Relaxed structures: GeSi4C4Sn

In GeSi4C4Sn, one Ge atom in 5 was replaced by Al, Ga or Bi. All runs used one cell of 50 atoms, in which the atoms and the lattice relaxed.

GeSi4C4Sn (Cm), relaxed in r2SCAN:
{"group": "Cm", "cell": {"a": 5.567, "b": 17.905, "c": 3.104, "beta": 123.86}, "sites": [["C", "4b", 0.4952, 0.3731, 0.9952], ["C", "4b", 0.499, 0.2076, 0.9991], ["Ge", "2a", 0.0898, 0.5, 0.09], ["Si", "4b", 0.2577, 0.2062, 0.2578], ["Si", "4b", 0.2675, 0.3716, 0.2676], ["Sn", "2a", 0.1215, 0, 0.1207]]}

GeSi4C4Sn (Cm), relaxed in PBEsol:
{"group": "Cm", "cell": {"a": 5.563, "b": 17.874, "c": 3.1, "beta": 123.84}, "sites": [["C", "4b", 0.001, 0.2921, 0.0012], ["C", "4b", 0.004, 0.1265, 0.0047], ["Ge", "2a", 0.4109, 0, 0.9094], ["Si", "4b", 0.2326, 0.1284, 0.733], ["Si", "4b", 0.242, 0.2937, 0.7422], ["Sn", "2a", 0.3798, 0.5, 0.8786]]}

GeSi4C4Sn (Cm), relaxed in HSE06:
{"group": "Cm", "cell": {"a": 5.56, "b": 17.843, "c": 3.096, "beta": 123.82}, "sites": [["C", "4b", 0.0006, 0.2923, 0.0006], ["C", "4b", 0.0042, 0.1264, 0.0042], ["Ge", "2a", 0.4123, 0, 0.9121], ["Si", "4b", 0.2321, 0.1284, 0.7321], ["Si", "4b", 0.2421, 0.2938, 0.742], ["Sn", "2a", 0.3796, 0.5, 0.8804]]}

GeSi4C4Sn (Cm), relaxed in HSE12s:
{"group": "Cm", "cell": {"a": 5.551, "b": 17.788, "c": 3.089, "beta": 123.8}, "sites": [["C", "4b", 0.4957, 0.3736, 0.9957], ["C", "4b", 0.4995, 0.2077, 0.9996], ["Ge", "2a", 0.0869, 0.5, 0.0872], ["Si", "4b", 0.2582, 0.2061, 0.2583], ["Si", "4b", 0.268, 0.3717, 0.2681], ["Sn", "2a", 0.1203, 0, 0.1195]]}

Al substituting for Ge in GeSi4C4Sn (Cm), 1 in 5, relaxed in r2SCAN:
50
Lattice="-6.2074 0 4.6359 3.1073 0 9.2766 4.6574 8.936 2.3203" pbc="T T T"
Ge -1.379 0 1.964
C 1.551 3.722 2.318
Si 0 3.696 3.442
Si 3.116 6.642 3.406
Sn -3.127 0 3.97
Sn 0.053 0 4.202
C 0 5.245 4.638
C 3.103 5.232 4.647
C -3.106 2.22 4.664
C -0.003 2.295 4.661
Si -4.668 2.298 5.711
Si -1.545 2.278 5.716
Si 1.558 2.302 5.733
Si -1.553 5.237 5.755
Si 1.549 5.274 5.763
Ge -4.82 0 6.526
Al 1.628 0 6.526
Ge -1.461 0 6.597
C -1.549 3.697 6.958
C 1.554 3.754 6.961
C 4.654 6.641 6.981
C -1.554 6.651 6.974
C 1.551 6.716 6.985
Si -0.011 6.638 8.031
Si 3.112 6.658 8.036
Si -3.104 3.693 8.071
Si 0.006 3.674 8.078
Si 3.105 3.699 8.076
Sn -3.14 0 8.638
Sn 0.074 0 8.705
C 0.01 2.244 9.316
C -3.102 2.283 9.274
C 3.103 2.285 9.294
C 0.001 5.214 9.274
C 3.108 5.239 9.278
Si -1.564 2.283 10.338
Si 1.566 2.294 10.362
Si -1.55 5.24 10.398
Si 1.553 5.243 10.391
Si 4.664 5.262 10.398
Ge -1.693 0 11.172
C -1.55 3.691 11.594
C 1.553 3.705 11.603
C 1.555 6.653 11.594
C 4.667 6.692 11.637
Si -0.001 3.662 12.719
Si 0.008 6.634 12.69
Si 3.093 6.653 12.659
Sn -3.133 0 13.37
C 0.004 5.182 13.918

Al substituting for Ge in GeSi4C4Sn (Cm), 1 in 5, relaxed in PBEsol:
50
Lattice="-6.1956 0 4.6342 3.1006 0 9.2721 4.6481 8.9224 2.319" pbc="T T T"
Ge -1.401 0 1.953
C 1.548 3.718 2.316
Si 0 3.691 3.437
Si 3.108 6.628 3.403
Sn -3.115 0 3.997
Sn 0.043 0 4.186
C 0 5.23 4.636
C 3.097 5.217 4.644
C -3.099 2.218 4.658
C -0.002 2.284 4.652
Si -4.658 2.296 5.709
Si -1.542 2.279 5.713
Si 1.553 2.298 5.731
Si -1.55 5.229 5.751
Si 1.546 5.262 5.759
Ge -4.786 0 6.527
Al 1.594 0 6.536
Ge -1.462 0 6.588
C -1.546 3.698 6.955
C 1.55 3.749 6.957
C -1.551 6.65 6.966
C 4.646 6.638 6.971
C 1.549 6.705 6.977
Si -0.009 6.626 8.028
Si 3.106 6.643 8.032
Si -3.098 3.687 8.066
Si 0.006 3.671 8.072
Si 3.098 3.694 8.07
Sn -3.125 0 8.652
Sn 0.058 0 8.726
C 0.008 2.244 9.307
C -3.097 2.27 9.269
C 3.097 2.273 9.285
C 0.001 5.205 9.27
C 3.102 5.225 9.274
Si -1.56 2.283 10.337
Si 1.561 2.294 10.357
Si -1.547 5.231 10.39
Si 1.55 5.236 10.385
Si 4.654 5.251 10.391
Ge -1.664 0 11.17
C -1.548 3.692 11.59
C 1.549 3.706 11.597
C 1.551 6.653 11.588
C 4.656 6.679 11.626
Si -0.001 3.66 12.712
Si 0.006 6.625 12.684
Si 3.088 6.639 12.656
Sn -3.125 0 13.362
C 0.003 5.174 13.91

Al substituting for Ge in GeSi4C4Sn (Cm), 1 in 5, relaxed in HSE06:
50
Lattice="-6.1911 0 4.6381 3.0993 0 9.2813 4.6452 8.8898 2.3216" pbc="T T T"
Ge -1.357 0 1.979
C 1.546 3.707 2.317
Si 0 3.677 3.442
Si 3.11 6.609 3.408
Sn -3.114 0 3.966
Sn 0.064 0 4.212
C -0.001 5.22 4.638
C 3.094 5.204 4.648
C -3.099 2.191 4.664
C -0.002 2.276 4.661
Si -4.659 2.287 5.712
Si -1.54 2.262 5.718
Si 1.554 2.292 5.739
Si -1.55 5.208 5.757
Si 1.544 5.252 5.764
Ge -4.819 0 6.531
Al 1.636 0 6.534
Ge -1.458 0 6.62
C -1.546 3.675 6.961
C 1.549 3.741 6.964
C -1.551 6.621 6.973
C 4.643 6.613 6.983
C 1.547 6.698 6.986
Si -0.013 6.603 8.033
Si 3.106 6.628 8.039
Si -3.097 3.672 8.074
Si 0.005 3.65 8.081
Si 3.096 3.682 8.078
Sn -3.14 0 8.638
Sn 0.09 0 8.702
C 0.009 2.216 9.321
C -3.097 2.26 9.275
C 3.094 2.269 9.295
C 0 5.183 9.277
C 3.1 5.215 9.282
Si -1.563 2.265 10.341
Si 1.564 2.28 10.367
Si -1.546 5.213 10.402
Si 1.548 5.218 10.395
Si 4.651 5.239 10.402
Ge -1.692 0 11.197
C -1.547 3.67 11.597
C 1.548 3.686 11.608
C 1.548 6.63 11.596
C 4.654 6.673 11.642
Si -0.002 3.637 12.724
Si 0.008 6.598 12.698
Si 3.082 6.625 12.663
Sn -3.126 0 13.383
C 0.003 5.148 13.924

Al substituting for Ge in GeSi4C4Sn (Cm), 1 in 5, relaxed in HSE12s:
50
Lattice="-6.1774 0 4.6298 3.0923 0 9.2644 4.6349 8.8642 2.3173" pbc="T T T"
Ge -1.354 0 1.978
C 1.543 3.695 2.312
Si 0 3.666 3.435
Si 3.103 6.59 3.4
Sn -3.105 0 3.961
Sn 0.064 0 4.207
C -0.001 5.206 4.628
C 3.087 5.189 4.639
C -3.092 2.184 4.656
C -0.003 2.269 4.652
Si -4.648 2.28 5.7
Si -1.536 2.254 5.707
Si 1.55 2.285 5.727
Si -1.546 5.193 5.745
Si 1.54 5.238 5.752
Ge -4.805 0 6.524
Al 1.628 0 6.527
Ge -1.454 0 6.612
C -1.542 3.663 6.947
C 1.545 3.731 6.951
C -1.548 6.601 6.961
C 4.632 6.595 6.97
C 1.543 6.68 6.973
Si -0.014 6.585 8.018
Si 3.099 6.61 8.024
Si 0.005 3.64 8.065
Si -3.09 3.661 8.058
Si 3.089 3.671 8.063
Sn -3.134 0 8.626
Sn 0.089 0 8.691
C 0.009 2.211 9.304
C -3.09 2.253 9.258
C 3.087 2.263 9.278
C 0 5.169 9.259
C 3.092 5.201 9.264
Si -1.56 2.258 10.322
Si 1.56 2.274 10.347
Si -1.543 5.198 10.382
Si 1.544 5.203 10.375
Si 4.64 5.224 10.382
Ge -1.686 0 11.182
C -1.544 3.659 11.575
C 1.544 3.675 11.586
C 1.544 6.611 11.575
C 4.644 6.654 11.621
Si 3.075 6.606 12.639
Si -0.002 3.626 12.699
Si 0.007 6.579 12.674
Sn -3.12 0 13.361
C 0.002 5.134 13.898

Ga substituting for Ge in GeSi4C4Sn (Cm), 1 in 5, relaxed in r2SCAN:
50
Lattice="-6.2128 0 4.6293 3.1085 0 9.2615 4.6606 8.9246 2.3161" pbc="T T T"
Ge -1.417 0 1.926
C 1.553 3.708 2.317
Si 0.001 3.686 3.439
Si 3.117 6.63 3.396
Sn -3.11 0 3.99
Sn 0.016 0 4.161
C 0.001 5.231 4.633
C 3.107 5.22 4.64
C -3.107 2.232 4.658
C -0.002 2.278 4.656
Si -4.67 2.288 5.701
Si -1.549 2.278 5.712
Si 1.556 2.28 5.723
Si -1.554 5.235 5.749
Si 1.552 5.256 5.755
Ge -4.802 0 6.524
Ga 1.571 0 6.508
Ge -1.484 0 6.579
C -1.551 3.696 6.952
C 1.555 3.726 6.95
C 4.659 6.647 6.973
C -1.555 6.651 6.961
C 1.554 6.692 6.974
Si -0.01 6.636 8.017
Si 3.111 6.647 8.028
Si -3.106 3.68 8.064
Si 0.005 3.674 8.068
Si 3.107 3.689 8.065
Sn -3.133 0 8.634
Sn 0.061 0 8.692
C -3.106 2.262 9.271
C 0.008 2.252 9.298
C 3.106 2.273 9.277
C 0.001 5.217 9.263
C 3.109 5.229 9.268
Si -1.558 2.279 10.33
Si 1.565 2.294 10.341
Si -1.551 5.238 10.384
Si 1.554 5.245 10.38
Si 4.666 5.251 10.384
Ge -1.621 0 11.161
C -1.552 3.693 11.579
C 1.555 3.705 11.586
C 1.555 6.663 11.588
C 4.668 6.673 11.614
Si 3.103 6.646 12.646
Si 0 3.668 12.7
Si 0.004 6.645 12.668
Sn -3.143 0 13.301
C 0.003 5.198 13.896

Ga substituting for Ge in GeSi4C4Sn (Cm), 1 in 5, relaxed in PBEsol:
50
Lattice="-6.2015 0 4.6278 3.103 0 9.2585 4.6523 8.9087 2.3154" pbc="T T T"
Ge -1.435 0 1.925
C 1.551 3.705 2.317
Si 0.002 3.681 3.435
Si 3.11 6.618 3.395
Sn -3.107 0 4.012
Sn 0.013 0 4.151
C 0 2.266 4.649
C 0.001 5.216 4.632
C 3.102 5.206 4.638
C -3.1 2.229 4.652
Si -4.659 2.287 5.701
Si -1.546 2.277 5.709
Si 1.554 2.273 5.723
Si -1.55 5.226 5.745
Si 1.55 5.243 5.751
Ge -4.772 0 6.525
Ga 1.561 0 6.514
Ge -1.494 0 6.57
C -1.548 3.694 6.949
C 1.553 3.72 6.947
C -1.55 6.647 6.957
C 4.652 6.643 6.965
C 1.552 6.68 6.967
Si -0.007 6.622 8.016
Si 3.106 6.632 8.024
Si -3.1 3.675 8.06
Si 0.005 3.668 8.064
Si 3.102 3.683 8.061
Sn -3.122 0 8.649
Sn 0.047 0 8.697
C 0.007 2.244 9.289
C -3.1 2.251 9.266
C 3.102 2.262 9.272
C 0.002 5.203 9.26
C 3.104 5.214 9.264
Si -1.554 2.278 10.328
Si 1.561 2.291 10.338
Si -1.548 5.228 10.378
Si 1.552 5.234 10.375
Si 4.658 5.24 10.379
Ge -1.608 0 11.159
C -1.548 3.693 11.575
C 1.552 3.703 11.581
C 1.552 6.657 11.581
C 4.659 6.665 11.605
Si 3.098 6.63 12.644
Si 0.001 3.665 12.694
Si 0.004 6.635 12.666
Sn -3.137 0 13.303
C 0.003 5.188 13.891

Ga substituting for Ge in GeSi4C4Sn (Cm), 1 in 5, relaxed in HSE06:
50
Lattice="-6.1952 0 4.6316 3.0995 0 9.2656 4.6473 8.8837 2.317" pbc="T T T"
Ge -1.403 0 1.938
C 1.548 3.694 2.316
Si 0.001 3.671 3.438
Si 3.109 6.599 3.397
Sn -3.097 0 3.991
Sn 0.02 0 4.169
C 0 5.21 4.633
C 3.097 5.193 4.642
C -3.098 2.207 4.659
C -0.002 2.263 4.655
Si -4.66 2.279 5.702
Si -1.543 2.265 5.713
Si 1.551 2.273 5.723
Si -1.55 5.211 5.75
Si 1.547 5.237 5.756
Ge -4.8 0 6.534
Ga 1.574 0 6.52
Ge -1.472 0 6.6
C -1.548 3.677 6.953
C 1.549 3.715 6.952
C -1.552 6.626 6.961
C 4.645 6.621 6.972
C 1.549 6.677 6.976
Si -0.012 6.605 8.019
Si 3.104 6.619 8.03
Si -3.099 3.662 8.065
Si 0.004 3.654 8.07
Si 3.097 3.673 8.067
Sn -3.128 0 8.633
Sn 0.073 0 8.701
C -3.099 2.241 9.271
C 0.007 2.23 9.302
C 3.095 2.257 9.278
C 0 5.189 9.265
C 3.1 5.206 9.27
Si -1.556 2.265 10.332
Si 1.561 2.285 10.346
Si -1.547 5.213 10.387
Si 1.549 5.222 10.382
Si 4.651 5.23 10.387
Ge -1.622 0 11.184
C -1.548 3.674 11.582
C 1.549 3.691 11.59
C 1.548 6.643 11.588
C 4.654 6.654 11.619
Si 3.091 6.619 12.649
Si -0.001 3.646 12.704
Si 0.003 6.61 12.672
Sn -3.132 0 13.319
C 0.002 5.169 13.9

Ga substituting for Ge in GeSi4C4Sn (Cm), 1 in 5, relaxed in HSE12s:
50
Lattice="-6.1811 0 4.623 3.0923 0 9.2484 4.6367 8.86 2.3127" pbc="T T T"
Ge -1.403 0 1.939
C 1.545 3.685 2.311
Si 0.001 3.661 3.431
Si 3.102 6.582 3.39
Sn -3.09 0 3.986
Sn 0.022 0 4.163
C -3.091 2.201 4.65
C -0.002 2.257 4.645
C -0.001 5.196 4.624
C 3.09 5.18 4.632
Si -4.649 2.273 5.691
Si -1.54 2.259 5.701
Si 1.548 2.268 5.711
Si -1.547 5.197 5.738
Si 1.543 5.224 5.744
Ge -4.784 0 6.525
Ga 1.571 0 6.512
Ge -1.47 0 6.589
C -1.544 3.667 6.939
C 1.546 3.705 6.938
C -1.549 6.608 6.948
C 4.635 6.603 6.958
C 1.545 6.659 6.962
Si -3.091 3.651 8.049
Si -0.012 6.587 8.003
Si 3.097 6.601 8.013
Si 0.004 3.643 8.054
Si 3.09 3.663 8.051
Sn -3.121 0 8.621
Sn 0.073 0 8.687
C 0 5.175 9.246
C -3.092 2.235 9.253
C 0.007 2.223 9.285
C 3.088 2.252 9.261
C 3.093 5.193 9.251
Si -1.553 2.258 10.312
Si 1.557 2.278 10.326
Si -1.544 5.199 10.366
Si 1.545 5.209 10.362
Si 4.641 5.217 10.367
Ge -1.621 0 11.168
C -1.545 3.664 11.559
C 1.546 3.68 11.568
C 1.545 6.625 11.565
C 4.644 6.637 11.597
Si 0.003 6.592 12.646
Si 3.084 6.602 12.625
Si -0.001 3.636 12.679
Sn -3.127 0 13.301
C 0.001 5.155 13.874

Bi substituting for Ge in GeSi4C4Sn (Cm), 1 in 5, relaxed in r2SCAN:
50
Lattice="-6.2207 0 4.6625 3.1038 0 9.3163 4.6623 9.0448 2.3269" pbc="T T T"
Ge -1.613 0 1.861
C 1.556 3.767 2.33
Si -0.006 3.746 3.446
Si 3.103 6.708 3.403
Sn -0.036 0 4.021
Sn -3.085 0 4.126
C -3.11 2.297 4.687
C -0.006 2.328 4.662
C -0.005 5.291 4.663
C 3.103 5.289 4.655
Si -1.549 2.334 5.735
Si 1.552 2.467 5.667
Si -4.66 2.341 5.753
Si -1.553 5.309 5.79
Si 1.551 5.34 5.784
Ge -1.552 0 6.526
Ge -4.612 0 6.578
Bi 1.545 0 6.636
C -1.555 3.76 6.984
C 1.551 3.789 6.991
C -1.554 6.719 7.027
C 1.553 6.747 7.014
C 4.656 6.717 6.989
Si -3.107 3.746 8.107
Si -0.009 3.736 8.115
Si 3.109 3.735 8.117
Si 0.002 6.704 8.079
Si 3.113 6.71 8.061
Sn -3.09 0 8.735
Sn -0.138 0 8.908
C -3.108 2.33 9.329
C -0.014 2.325 9.345
C -0.003 5.278 9.319
C 3.107 5.285 9.311
C 3.108 2.326 9.354
Si -1.567 2.34 10.402
Si 1.544 2.337 10.393
Si -1.565 5.299 10.435
Si 1.555 5.299 10.434
Si 4.653 5.308 10.442
Ge -1.556 0 11.264
C 1.545 3.756 11.645
C -1.564 3.754 11.652
C 1.554 6.715 11.656
C 4.648 6.72 11.672
Si -0.007 6.578 12.657
Si 3.096 6.705 12.729
Si -0.007 3.705 12.773
Sn -3.016 0 13.594
C -0.008 5.256 13.981

Bi substituting for Ge in GeSi4C4Sn (Cm), 1 in 5, relaxed in PBEsol:
50
Lattice="-6.2089 0 4.6656 3.0971 0 9.3214 4.653 9.0202 2.3279" pbc="T T T"
Ge -1.613 0 1.876
C 1.553 3.759 2.33
Si -0.006 3.738 3.445
Si 3.097 6.688 3.406
Sn -0.035 0 4.034
Sn -3.083 0 4.139
C -3.104 2.285 4.685
C -0.008 2.314 4.659
C -0.005 5.273 4.664
C 3.097 5.27 4.657
Si -1.547 2.329 5.737
Si 1.549 2.465 5.665
Si -4.651 2.336 5.756
Si -1.55 5.293 5.791
Si 1.548 5.324 5.785
Ge -1.551 0 6.542
Ge -4.597 0 6.588
Bi 1.54 0 6.642
C -1.552 3.753 6.986
C 1.548 3.782 6.995
C -1.552 6.705 7.027
C 1.549 6.735 7.013
C 4.645 6.706 6.987
Si -3.101 3.738 8.109
Si -0.009 3.728 8.117
Si 3.103 3.727 8.118
Si 0.002 6.685 8.084
Si 3.106 6.691 8.065
Sn -3.086 0 8.755
Sn -0.134 0 8.921
C -3.1 2.317 9.329
C -0.014 2.314 9.346
C -0.003 5.261 9.324
C 3.101 5.268 9.314
C 3.101 2.315 9.355
Si -1.563 2.335 10.408
Si 1.541 2.332 10.399
Si -1.562 5.283 10.439
Si 1.552 5.282 10.436
Si 4.644 5.293 10.444
Ge -1.56 0 11.28
C -1.561 3.747 11.658
C 1.541 3.75 11.65
C 1.553 6.703 11.657
C 4.639 6.706 11.674
Si -0.007 6.556 12.659
Si 3.09 6.686 12.736
Si -0.008 3.696 12.778
Sn -3.018 0 13.612
C -0.008 5.238 13.988

Bi substituting for Ge in GeSi4C4Sn (Cm), 1 in 5, relaxed in HSE06:
50
Lattice="-6.2005 0 4.6628 3.0918 0 9.3142 4.6461 9.0028 2.3257" pbc="T T T"
Ge -1.606 0 1.875
C 1.55 3.749 2.328
Si -0.007 3.726 3.444
Si 3.092 6.678 3.401
Sn -0.039 0 4.035
Sn -3.079 0 4.133
C -3.1 2.277 4.683
C -0.007 2.305 4.658
C -0.005 5.264 4.66
C 3.092 5.263 4.652
Si -1.546 2.321 5.734
Si 1.546 2.453 5.665
Si -4.645 2.328 5.751
Si -1.548 5.285 5.787
Si 1.545 5.317 5.781
Ge -1.556 0 6.543
Ge -4.601 0 6.587
Bi 1.541 0 6.64
C -1.551 3.743 6.981
C 1.545 3.772 6.987
C -1.55 6.696 7.021
C 1.546 6.726 7.009
C 4.639 6.698 6.984
Si -3.098 3.727 8.104
Si -0.01 3.719 8.112
Si 3.098 3.718 8.113
Si 0.001 6.675 8.077
Si 3.1 6.682 8.06
Sn -3.087 0 8.748
Sn -0.134 0 8.906
C -3.099 2.309 9.325
C -0.015 2.306 9.338
C 3.096 2.307 9.347
C -0.004 5.254 9.316
C 3.095 5.26 9.306
Si -1.562 2.328 10.4
Si 1.538 2.325 10.389
Si -1.561 5.277 10.432
Si 1.548 5.276 10.43
Si 4.636 5.284 10.437
Ge -1.546 0 11.267
C -1.56 3.739 11.648
C 1.537 3.74 11.641
C 1.548 6.694 11.65
C 4.632 6.697 11.664
Si -0.008 6.55 12.653
Si 3.084 6.674 12.725
Si -0.009 3.686 12.77
Sn -3.013 0 13.593
C -0.01 5.231 13.976

Bi substituting for Ge in GeSi4C4Sn (Cm), 1 in 5, relaxed in HSE12s:
50
Lattice="-6.1864 0 4.6527 3.0848 0 9.2941 4.6356 8.9799 2.3207" pbc="T T T"
Ge -1.603 0 1.872
C 1.547 3.739 2.322
Si -0.007 3.715 3.436
Si 3.085 6.661 3.393
Sn -0.039 0 4.027
Sn -3.072 0 4.126
C -0.007 2.299 4.649
C -0.005 5.251 4.649
C 3.085 5.25 4.641
C -3.093 2.271 4.673
Si -4.635 2.322 5.738
Si -1.542 2.315 5.722
Si 1.542 2.446 5.653
Si -1.545 5.272 5.774
Si 1.542 5.304 5.768
Ge -1.555 0 6.532
Ge -4.591 0 6.576
Bi 1.537 0 6.628
C -1.548 3.733 6.965
C 1.541 3.762 6.972
C -1.546 6.68 7.006
C 1.542 6.709 6.994
C 4.629 6.681 6.97
Si 3.093 6.664 8.042
Si -3.091 3.717 8.086
Si -0.01 3.709 8.094
Si 3.091 3.708 8.095
Si 0.001 6.658 8.059
Sn -3.08 0 8.731
Sn -0.134 0 8.887
C -3.092 2.303 9.305
C -0.015 2.299 9.318
C 3.089 2.3 9.326
C -0.004 5.241 9.295
C 3.088 5.247 9.286
Si -1.558 2.323 10.377
Si 1.534 2.318 10.366
Si -1.557 5.265 10.409
Si 1.545 5.263 10.407
Si 4.626 5.271 10.414
Ge -1.539 0 11.245
C -1.556 3.729 11.622
C 1.534 3.73 11.615
C 1.544 6.677 11.626
C 4.621 6.681 11.639
Si -0.008 6.534 12.626
Si -0.009 3.676 12.741
Si 3.078 6.657 12.697
Sn -3.005 0 13.563
C -0.01 5.218 13.945
